Relaxed structures: TaS2

A second layer was laid on a sheet of TaS2, in different stackings. The atoms and the in-plane lattice relaxed, and the threefold axis kept the layers from sliding.

A sheet of TaS2, two layers, parallel, S over a hollow, relaxed in PBE+D3(BJ) (GPAW):
6
Lattice="3.3058 0 0 -1.6529 2.8629 0 0 0 22.2317" pbc="T T F"
S 0 0 6.554
Ta 1.653 0.954 8.13
S 0 0 9.694
S 0 1.909 12.537
Ta 0 0 14.103
S 0 1.909 15.677
